Relaxed structures: La2Ir3ZnGe4

One point defect at a time was put into La2Ir3ZnGe4: Ge vacancy (site 1 of 3); La vacancy; Ir vacancy (5-fold site). The perfect cell has 30 atoms. Its lattice was held, and the atoms relaxed.

La2Ir3ZnGe4 (C222), relaxed in r2SCAN:
{"group": "C222", "cell": {"a": 6.124, "b": 6.125, "c": 10.142}, "sites": [["Ge", "2c", 0, 0.5, 0.5], ["Ge", "2d", 0, 0, 0.5], ["Ge", "4k", 0.25, 0.25, 0.1357], ["Ir", "2a", 0, 0, 0], ["Ir", "4k", 0.25, 0.25, 0.3779], ["La", "4k", 0.25, 0.25, 0.7445], ["Zn", "2b", 0, 0.5, 0]]}

La2Ir3ZnGe4 (C222), relaxed in PBEsol:
{"group": "C222", "cell": {"a": 6.076, "b": 6.079, "c": 10.091}, "sites": [["Ge", "2c", 0, 0.5, 0.5], ["Ge", "2d", 0, 0, 0.5], ["Ge", "4k", 0.25, 0.25, 0.1355], ["Ir", "2a", 0, 0, 0], ["Ir", "4k", 0.25, 0.25, 0.377], ["La", "4k", 0.25, 0.25, 0.7447], ["Zn", "2b", 0, 0.5, 0]]}

A neutral Ge vacancy (site 1 of 3) in La2Ir3ZnGe4 (C222), 30-atom cell, relaxed in r2SCAN:
{"group": "C222", "cell": {"a": 6.125, "b": 18.371, "c": 10.142}, "sites": [["Ge", "2c", 0, 0.5, 0.5], ["Ge", "4h", 0, 0.168, 0.5], ["Ge", "4h", 0, 0.3396, 0.5], ["Ge", "4k", 0.25, 0.25, 0.873], ["Ge", "8l", 0.2419, 0.0801, 0.1511], ["Ir", "2b", 0, 0.5, 0], ["Ir", "4g", 0, 0.1593, 0], ["Ir", "4k", 0.25, 0.25, 0.6188], ["Ir", "8l", 0.1798, 0.0593, 0.4062], ["La", "4k", 0.25, 0.25, 0.2522], ["La", "8l", 0.2394, 0.4143, 0.7458], ["Zn", "2a", 0, 0, 0], ["Zn", "4g", 0, 0.344, 0]]}

A neutral Ge vacancy (site 1 of 3) in La2Ir3ZnGe4 (C222), 30-atom cell, relaxed in PBEsol:
{"group": "C222", "cell": {"a": 6.079, "b": 18.228, "c": 10.091}, "sites": [["Ge", "2c", 0, 0.5, 0.5], ["Ge", "4h", 0, 0.1688, 0.5], ["Ge", "4h", 0, 0.3399, 0.5], ["Ge", "4k", 0.25, 0.25, 0.875], ["Ge", "8l", 0.2423, 0.0795, 0.1535], ["Ir", "2b", 0, 0.5, 0], ["Ir", "4g", 0, 0.1576, 0], ["Ir", "4k", 0.25, 0.25, 0.6215], ["Ir", "8l", 0.1766, 0.0586, 0.4057], ["La", "4k", 0.25, 0.25, 0.2513], ["La", "8l", 0.239, 0.4137, 0.7454], ["Zn", "2a", 0, 0, 0], ["Zn", "4g", 0, 0.345, 0]]}

A neutral La vacancy in La2Ir3ZnGe4 (C222), 30-atom cell, relaxed in r2SCAN:
29
Lattice="-4.3309 -4.3309 0 -8.6607 4.3298 0 0 0 -10.1424" pbc="T T T"
Ir -8.709 0.227 -10.088
Ir -8.691 4.214 -10.059
Ge -6.347 -0.152 -9.126
Ge -10.861 0.052 -8.899
Ge -2.038 -0.087 -8.551
Zn -7.831 2.106 -8.456
La -8.618 -2.157 -7.786
La -4.348 -2.143 -7.505
Ir -6.612 0.22 -6.655
Ir -10.826 -0.116 -6.438
Ir -2.212 0.057 -6.154
Ge -6.581 -1.943 -5.168
Ge -8.652 0.04 -5.182
Ge -4.517 0.127 -5.169
Ge -10.717 2.073 -5.193
Ge -6.507 2.14 -5.083
Ge -8.596 4.26 -5.102
Ir -4.331 -2.104 -4.017
Ir -8.69 -2.094 -3.766
Ir -8.624 2.12 -3.801
La -2.2 0.035 -2.776
La -10.73 -0.011 -2.545
La -6.419 0.001 -2.405
Ge -4.266 -2.254 -1.496
Ge -8.581 2.251 -1.387
Ge -8.565 -2.117 -1.226
Zn -6.306 -2.526 -0.074
Zn -2.104 -2.029 -0.053
Ir -4.03 -0.063 -0.047

A neutral La vacancy in La2Ir3ZnGe4 (C222), 30-atom cell, relaxed in PBEsol:
29
Lattice="-4.2982 -4.2982 0 -8.5935 4.2953 0 0 0 -10.0907" pbc="T T T"
Ir -8.623 0.23 -10.038
Ir -8.619 4.2 -10.014
Ge -6.284 -0.144 -9.1
Ge -10.765 0.057 -8.863
Ge -2.022 -0.094 -8.507
Zn -7.773 2.103 -8.346
La -8.536 -2.136 -7.738
La -4.322 -2.128 -7.474
Ir -6.567 0.227 -6.642
Ir -10.767 -0.144 -6.422
Ir -2.206 0.053 -6.123
Ge -8.599 0.028 -5.173
Ge -10.65 2.043 -5.177
Ge -6.529 -1.93 -5.146
Ge -4.488 0.128 -5.146
Ge -8.544 4.229 -5.068
Ge -6.454 2.116 -5.039
Ir -4.298 -2.084 -3.986
Ir -8.571 2.091 -3.779
Ir -8.616 -2.077 -3.725
La -2.189 0.033 -2.756
La -10.643 -0.004 -2.55
La -6.37 -0.006 -2.405
Ge -4.232 -2.244 -1.487
Ge -8.474 2.24 -1.376
Ge -8.523 -2.09 -1.199
Zn -6.266 -2.5 -0.068
Zn -2.07 -2.019 -0.069
Ir -3.99 -0.073 -0.059

A neutral Ir vacancy (5-fold site) in La2Ir3ZnGe4 (C222), 30-atom cell, relaxed in r2SCAN:
29
Lattice="-4.3309 -4.3309 0 -8.6607 4.3298 0 0 0 -10.1424" pbc="T T T"
Zn -6.496 -2.166 -10.113
Ir -4.331 0 -10.118
Ge -10.826 -0.001 -9.074
Ge -6.402 -0.063 -8.619
Ge -2.259 0.063 -8.619
La -8.661 2.164 -7.76
La -4.334 -2.193 -7.471
La -8.658 -2.139 -7.471
Ir -10.826 -0.001 -6.635
Ir -2.066 -0.108 -6.159
Ir -6.595 0.107 -6.159
Ge -8.822 0.119 -5.063
Ge -10.707 1.993 -5.074
Ge -6.615 2.336 -5.074
Ge -8.5 4.21 -5.063
Ge -6.496 -2.166 -5.032
Ge -4.331 0 -5.034
Ir -4.225 -2.247 -3.896
Ir -8.767 -2.085 -3.896
La -6.555 0.026 -2.678
La -2.106 -0.027 -2.678
La -10.826 -0.001 -2.375
Ge -4.381 -2.055 -1.454
Ge -4.28 2.054 -1.454
Ge -8.661 2.164 -1.108
Ir -4.554 -4.136 -0.025
Zn -2.314 -1.916 -0.021
Ir -8.438 -0.196 -0.025
Zn -6.347 1.915 -0.021

A neutral Ir vacancy (5-fold site) in La2Ir3ZnGe4 (C222), 30-atom cell, relaxed in PBEsol:
29
Lattice="-4.2982 -4.2982 0 -8.5935 4.2953 0 0 0 -10.0907" pbc="T T T"
Zn -6.446 -2.15 -10.066
Ir -4.297 -0.001 -10.064
Ge -10.743 -0.002 -9.036
Ge -6.35 -0.069 -8.572
Ge -2.244 0.067 -8.572
La -8.594 2.147 -7.726
La -4.289 -2.186 -7.433
La -8.604 -2.115 -7.433
Ir -10.743 -0.002 -6.595
Ir -2.054 -0.1 -6.136
Ir -6.54 0.098 -6.136
Ge -6.446 -2.15 -5.006
Ge -4.297 -0.001 -5.01
Ge -8.745 0.138 -5.02
Ge -10.603 1.989 -5.028
Ge -6.585 2.305 -5.028
Ge -8.443 4.155 -5.02
Ir -4.192 -2.234 -3.876
Ir -8.7 -2.066 -3.876
La -6.493 0.016 -2.659
La -2.102 -0.018 -2.659
La -10.743 -0.002 -2.368
Ge -4.347 -2.045 -1.449
Ge -4.248 2.043 -1.449
Ge -8.594 2.147 -1.151
Ir -4.52 -4.119 -0.026
Zn -2.285 -1.905 -0.024
Ir -8.373 -0.181 -0.026
Zn -6.31 1.903 -0.024
